Relaxed structures: Nb4WC2N3

In Nb4WC2N3, one W atom in 4 was replaced by Mo, Hf or Bi. All runs used one cell of 40 atoms, in which the atoms and the lattice relaxed.

Nb4WC2N3 (P-6m2), relaxed in HSE06:
{"group": "P-6m2", "cell": {"a": 2.949, "c": 14.321}, "sites": [["C", "2g", 0, 0, 0.2012], ["N", "1a", 0, 0, 0], ["N", "2g", 0, 0, 0.4093], ["Nb", "2h", "1/3", "2/3", 0.1003], ["Nb", "2h", "1/3", "2/3", 0.2981], ["W", "1d", "1/3", "2/3", 0.5]]}

Mo substituting for W in Nb4WC2N3 (P-6m2), 1 in 4, relaxed in r2SCAN:
{"group": "P-6m2", "cell": {"a": 5.935, "c": 14.37}, "sites": [["C", "2h", "1/3", "2/3", 0.2013], ["C", "6n", 0.3332, 0.1666, 0.2016], ["Mo", "1b", 0, 0, 0.5], ["N", "1c", "1/3", "2/3", 0], ["N", "2h", "1/3", "2/3", 0.4091], ["N", "3j", 0.3332, 0.1666, 0], ["N", "6n", 0.3366, 0.1683, 0.4083], ["Nb", "2g", 0, 0, 0.1008], ["Nb", "2g", 0, 0, 0.2993], ["Nb", "6n", 0, 0.5, 0.2985], ["Nb", "6n", 0.5, 0, 0.1006], ["W", "3k", 0.5008, 0.0015, 0.5]]}

Mo substituting for W in Nb4WC2N3 (P-6m2), 1 in 4, relaxed in PBEsol:
{"group": "P-6m2", "cell": {"a": 5.898, "c": 14.262}, "sites": [["C", "2h", "1/3", "2/3", 0.2012], ["C", "6n", 0.3331, 0.1666, 0.2016], ["Mo", "1b", 0, 0, 0.5], ["N", "1c", "1/3", "2/3", 0], ["N", "2h", "1/3", "2/3", 0.4079], ["N", "3j", 0.3331, 0.1666, 0], ["N", "6n", 0.3361, 0.168, 0.4072], ["Nb", "2g", 0, 0, 0.1007], ["Nb", "2g", 0, 0, 0.3], ["Nb", "6n", 0, 0.5, 0.2992], ["Nb", "6n", 0.5, 0, 0.1005], ["W", "3k", 0.5006, 0.0012, 0.5]]}

Mo substituting for W in Nb4WC2N3 (P-6m2), 1 in 4, relaxed in r2SCAN+SOC:
{"group": "P-6m2", "cell": {"a": 5.935, "c": 14.37}, "sites": [["C", "2h", "1/3", "2/3", 0.2013], ["C", "6n", 0.3332, 0.1666, 0.2016], ["Mo", "1b", 0, 0, 0.5], ["N", "1c", "1/3", "2/3", 0], ["N", "2h", "1/3", "2/3", 0.4091], ["N", "3j", 0.3332, 0.1666, 0], ["N", "6n", 0.3367, 0.1683, 0.4084], ["Nb", "2g", 0, 0, 0.1008], ["Nb", "2g", 0, 0, 0.2993], ["Nb", "6n", 0.0001, 0.5, 0.2986], ["Nb", "6n", 0.5, 0, 0.1006], ["W", "3k", 0.5008, 0.0015, 0.5]]}

Mo substituting for W in Nb4WC2N3 (P-6m2), 1 in 4, relaxed in HSE06:
{"group": "P-6m2", "cell": {"a": 5.897, "c": 14.303}, "sites": [["C", "2h", "1/3", "2/3", 0.2011], ["C", "6n", 0.3332, 0.1666, 0.2014], ["Mo", "1b", 0, 0, 0.5], ["N", "1c", "1/3", "2/3", 0], ["N", "2h", "1/3", "2/3", 0.4094], ["N", "3j", 0.3332, 0.1666, 0], ["N", "6n", 0.3363, 0.1682, 0.4088], ["Nb", "2g", 0, 0, 0.1005], ["Nb", "2g", 0, 0, 0.2991], ["Nb", "6n", 0.0001, 0.5, 0.2983], ["Nb", "6n", 0.5, 0, 0.1004], ["W", "3k", 0.5008, 0.0016, 0.5]]}

Hf substituting for W in Nb4WC2N3 (P-6m2), 1 in 4, relaxed in r2SCAN:
{"group": "P-6m2", "cell": {"a": 5.959, "c": 14.351}, "sites": [["C", "2h", "1/3", "2/3", 0.2009], ["C", "6n", 0.3341, 0.1671, 0.2008], ["Hf", "1b", 0, 0, 0.5], ["N", "1c", "1/3", "2/3", 0], ["N", "2h", "1/3", "2/3", 0.4082], ["N", "3j", 0.3329, 0.1665, 0], ["N", "6n", 0.3405, 0.1702, 0.4049], ["Nb", "2g", 0, 0, 0.1009], ["Nb", "2g", 0, 0, 0.2982], ["Nb", "6n", 0.0004, 0.5002, 0.1009], ["Nb", "6n", 0.5011, 0.0023, 0.2987], ["W", "3k", 0.0009, 0.5005, 0.5]]}

Hf substituting for W in Nb4WC2N3 (P-6m2), 1 in 4, relaxed in PBEsol:
{"group": "P-6m2", "cell": {"a": 5.919, "c": 14.268}, "sites": [["C", "2h", "1/3", "2/3", 0.2008], ["C", "6n", 0.334, 0.167, 0.2008], ["Hf", "1b", 0, 0, 0.5], ["N", "1c", "1/3", "2/3", 0], ["N", "2h", "1/3", "2/3", 0.4075], ["N", "3j", 0.3329, 0.1665, 0], ["N", "6n", 0.3407, 0.1703, 0.4045], ["Nb", "2g", 0, 0, 0.1007], ["Nb", "2g", 0, 0, 0.2987], ["Nb", "6n", 0.0003, 0.5002, 0.1007], ["Nb", "6n", 0.501, 0.0021, 0.2991], ["W", "3k", 0.0004, 0.5002, 0.5]]}

Hf substituting for W in Nb4WC2N3 (P-6m2), 1 in 4, relaxed in r2SCAN+SOC:
{"group": "P-6m2", "cell": {"a": 5.959, "c": 14.347}, "sites": [["C", "2h", "1/3", "2/3", 0.2009], ["C", "6n", 0.3341, 0.1671, 0.2008], ["Hf", "1b", 0, 0, 0.5], ["N", "1c", "1/3", "2/3", 0], ["N", "2h", "1/3", "2/3", 0.4082], ["N", "3j", 0.3329, 0.1665, 0], ["N", "6n", 0.3403, 0.1702, 0.4049], ["Nb", "2g", 0, 0, 0.1009], ["Nb", "2g", 0, 0, 0.2982], ["Nb", "6n", 0.0004, 0.5002, 0.1009], ["Nb", "6n", 0.5011, 0.0023, 0.2988], ["W", "3k", 0.0009, 0.5004, 0.5]]}

Hf substituting for W in Nb4WC2N3 (P-6m2), 1 in 4, relaxed in HSE06:
{"group": "P-6m2", "cell": {"a": 5.926, "c": 14.263}, "sites": [["C", "2h", "1/3", "2/3", 0.2006], ["C", "6n", 0.3342, 0.1671, 0.2006], ["Hf", "1b", 0, 0, 0.5], ["N", "1c", "1/3", "2/3", 0], ["N", "2h", "1/3", "2/3", 0.4081], ["N", "3j", 0.3328, 0.1664, 0], ["N", "6n", 0.341, 0.1705, 0.4045], ["Nb", "2g", 0, 0, 0.1009], ["Nb", "2g", 0, 0, 0.298], ["Nb", "6n", 0.0005, 0.5002, 0.1009], ["Nb", "6n", 0.5012, 0.0024, 0.2986], ["W", "3k", 0.0011, 0.5006, 0.5]]}

Bi substituting for W in Nb4WC2N3 (P-6m2), 1 in 4, relaxed in r2SCAN:
{"group": "P-6m2", "cell": {"a": 6.007, "c": 14.383}, "sites": [["Bi", "1b", 0, 0, 0.5], ["C", "2h", "1/3", "2/3", 0.1989], ["C", "6n", 0.3345, 0.1673, 0.1999], ["N", "1c", "1/3", "2/3", 0], ["N", "2h", "1/3", "2/3", 0.4098], ["N", "3j", 0.3325, 0.1662, 0], ["N", "6n", 0.3616, 0.1808, 0.398], ["Nb", "2g", 0, 0, 0.1007], ["Nb", "2g", 0, 0, 0.2966], ["Nb", "6n", 0.0011, 0.5005, 0.1004], ["Nb", "6n", 0.5015, 0.003, 0.2977], ["W", "3k", 0.0002, 0.5001, 0.5]]}

Bi substituting for W in Nb4WC2N3 (P-6m2), 1 in 4, relaxed in PBEsol:
{"group": "P-6m2", "cell": {"a": 5.966, "c": 14.3}, "sites": [["Bi", "1b", 0, 0, 0.5], ["C", "2h", "1/3", "2/3", 0.1987], ["C", "6n", 0.3343, 0.1672, 0.1999], ["N", "1c", "1/3", "2/3", 0], ["N", "2h", "1/3", "2/3", 0.409], ["N", "3j", 0.3324, 0.1662, 0], ["N", "6n", 0.3622, 0.1811, 0.3974], ["Nb", "2g", 0, 0, 0.1004], ["Nb", "2g", 0, 0, 0.2973], ["Nb", "6n", 0.0009, 0.5004, 0.1001], ["Nb", "6n", 0.5012, 0.0024, 0.298], ["W", "3k", 0.5001, 0.0003, 0.5]]}

Bi substituting for W in Nb4WC2N3 (P-6m2), 1 in 4, relaxed in r2SCAN+SOC:
{"group": "P-6m2", "cell": {"a": 6.007, "c": 14.378}, "sites": [["Bi", "1b", 0, 0, 0.5], ["C", "2h", "1/3", "2/3", 0.1989], ["C", "6n", 0.3344, 0.1672, 0.2], ["N", "1c", "1/3", "2/3", 0], ["N", "2h", "1/3", "2/3", 0.4097], ["N", "3j", 0.3325, 0.1663, 0], ["N", "6n", 0.3623, 0.1812, 0.3978], ["Nb", "2g", 0, 0, 0.1007], ["Nb", "2g", 0, 0, 0.2968], ["Nb", "6n", 0.001, 0.5005, 0.1004], ["Nb", "6n", 0.5014, 0.0029, 0.2977], ["W", "3k", 0.5001, 0.0002, 0.5]]}

Bi substituting for W in Nb4WC2N3 (P-6m2), 1 in 4, relaxed in HSE06:
{"group": "P-6m2", "cell": {"a": 5.971, "c": 14.292}, "sites": [["Bi", "1b", 0, 0, 0.5], ["C", "2h", "1/3", "2/3", 0.1989], ["C", "6n", 0.3344, 0.1672, 0.1998], ["N", "1c", "1/3", "2/3", 0], ["N", "2h", "1/3", "2/3", 0.4097], ["N", "3j", 0.3326, 0.1663, 0], ["N", "6n", 0.3611, 0.1806, 0.3978], ["Nb", "2g", 0, 0, 0.1007], ["Nb", "2g", 0, 0, 0.2967], ["Nb", "6n", 0.0012, 0.5006, 0.1004], ["Nb", "6n", 0.5018, 0.0036, 0.2976], ["W", "3k", 0.0005, 0.5003, 0.5]]}
